Crystal record: VHf2S2Se4 (C2/m)

VHf2S2Se4 was modelled from VSn2S2Se4 (C2/m; itself made from SnSe2 by substitution) by replacing Sn by Hf.

Method
We optimised the atoms and lattice with plane-wave PBE+D3(BJ) in VASP, keeping the symmetry.

Computing times, on virtual CPUs of a shared server
Method | k-points | One run
PBE+D3(BJ) (VASP) | 8×6×8 | not given
r2SCAN (GPAW) | 8×6×8 | 22 min on 8 CPUs
One run is the wall time to compute the 9-atom cell from scratch, at fixed geometry with those k-points, plus any analysis of its bands, orbitals and charges, which differs between methods.

The properties listed below are for a state without spin. A further run found that under PBEsol, which tends to favour moments less than PBE does, a magnetic state lies lower, so the missing moment very likely comes from the set-up. The formation energy's elemental references include the S8 molecule. The density of states is a broadened average over interpolated bands, and can be 20% or more from the value at the Fermi level itself. A review of the runs doubts the density of states and formation energy, as a missing or small moment may come from starting with too little spin, or none.

Structure
The crystal is monoclinic (C2/m). Its primitive cell in JSON:
{"lattice_angstrom": [[0.0, 3.5126, 0.0], [0.0123, 0.0, 5.9582], [9.1808, -1.7563, 0.0252]], "species": ["S", "S", "V", "Se", "Se", "Se", "Se", "Hf", "Hf"], "fractional": [[0.5494, 0.7687, 0.0989], [0.4506, 0.2313, 0.9011], [0.0, 0.0, 0.0], [0.1025, 0.2808, 0.2051], [0.8975, 0.7192, 0.7949], [0.7787, 0.2709, 0.5574], [0.2213, 0.7291, 0.4426], [0.6608, 0.0024, 0.3216], [0.3392, 0.9976, 0.6784]]}

Properties
Property | PBE+D3(BJ)
Formation energy (eV/atom) | −1.150
Volume per atom (Å³) | 21.35
Density of states at E_F (states/eV per atom) | 0.58

It has no band gap in PBE+D3(BJ), and the states at the Fermi level are mainly V d.